Relaxed structures: In2Ag3Sn2

Shear strain was applied to In2Ag3Sn2 between [100] and [010]. The strain is the decrease of the right angle between them, in hundredths of a radian. Indices refer to the conventional cell of the ordered crystal (C2/m). On the hexagonal axes of the simpler crystal in which Ag and In aren't told apart, [010] is of the type <11-20> and [100] is of the type <10-10>. Only the atoms relaxed in the strained cells.

In2Ag3Sn2 (C2/m), unstable to distortion according to a learned potential, relaxed in PBE (GPAW):
{"group": "C2/m", "cell": {"a": 5.841, "b": 3.432, "c": 15.98, "beta": 97.46}, "sites": [["Ag", "2d", 0, 0.5, 0.5], ["Ag", "4i", 0.0725, 0, 0.2166], ["In", "4i", 0.141, 0.5, 0.9209], ["Sn", "4i", 0.2139, 0, 0.6419]]}

In2Ag3Sn2 (C2/m), +0.75% shear strain between [100] and [010], relaxed in PBE (GPAW):
{"group": "P-1", "cell": {"a": 3.377, "b": 3.399, "c": 15.966, "alpha": 90.5, "beta": 95.72, "gamma": 119.21}, "sites": [["Ag", "1g", 0, 0.5, 0.5], ["Ag", "2i", 0.1437, 0.0721, 0.2166], ["In", "2i", 0.2802, 0.6412, 0.9209], ["Sn", "2i", 0.4285, 0.2143, 0.6419]]}

In2Ag3Sn2 (C2/m), +1.5% shear strain between [100] and [010], relaxed in PBE (GPAW):
{"group": "P-1", "cell": {"a": 3.365, "b": 3.41, "c": 15.966, "alpha": 90.53, "beta": 95.69, "gamma": 119.21}, "sites": [["Ag", "1g", 0, 0.5, 0.5], ["Ag", "2i", 0.1434, 0.0718, 0.2166], ["In", "2i", 0.2803, 0.6413, 0.9209], ["Sn", "2i", 0.4289, 0.2146, 0.6419]]}

In2Ag3Sn2 (C2/m), +2.25% shear strain between [100] and [010], relaxed in PBE (GPAW):
{"group": "P-1", "cell": {"a": 3.354, "b": 3.421, "c": 15.965, "alpha": 90.56, "beta": 95.65, "gamma": 119.21}, "sites": [["Ag", "1g", 0, 0.5, 0.5], ["Ag", "2i", 0.1433, 0.0716, 0.2167], ["In", "2i", 0.2801, 0.6411, 0.9209], ["Sn", "2i", 0.4292, 0.2147, 0.6419]]}
